Relaxed structures: HgZnSSe

Superlattices of HgZnSSe and HgZnTeSe were built with (0001) interfaces. Each has n planes of S and then n of Te, and n was varied. Indices refer to the conventional cell of the ordered crystal (R3m). Each stands free: its atoms and lattice relaxed, so the two kinds of layer share one in-plane lattice. The two pure crystals are given unstrained, in the same structure.

Hg2Zn2TeSSe2 (R3m), 1 + 1 superlattice, relaxed in PBEsol (VASP):
{"group": "R3m", "cell": {"a": 4.173, "c": 41.403}, "sites": [["Hg", "3a", 0, 0, 0.2432], ["Hg", "3a", 0, 0, 0.7532], ["S", "3a", 0, 0, 0.4406], ["Se", "3a", 0, 0, 0.1803], ["Se", "3a", 0, 0, 0.689], ["Te", "3a", 0, 0, 0.9419], ["Zn", "3a", 0, 0, 0.0054], ["Zn", "3a", 0, 0, 0.4964]]}

Hg2Zn2TeSSe2 (R3m), 2 + 2 superlattice, relaxed in PBEsol (VASP):
{"group": "R3m", "cell": {"a": 4.173, "c": 82.805}, "sites": [["Hg", "3a", 0, 0, 0.1243], ["Hg", "3a", 0, 0, 0.3789], ["Hg", "3a", 0, 0, 0.6238], ["Hg", "3a", 0, 0, 0.8693], ["S", "3a", 0, 0, 0.4681], ["S", "3a", 0, 0, 0.7225], ["Se", "3a", 0, 0, 0.0923], ["Se", "3a", 0, 0, 0.3468], ["Se", "3a", 0, 0, 0.5923], ["Se", "3a", 0, 0, 0.8379], ["Te", "3a", 0, 0, 0.2188], ["Te", "3a", 0, 0, 0.9732], ["Zn", "3a", 0, 0, 0.005], ["Zn", "3a", 0, 0, 0.2504], ["Zn", "3a", 0, 0, 0.4959], ["Zn", "3a", 0, 0, 0.7505]]}
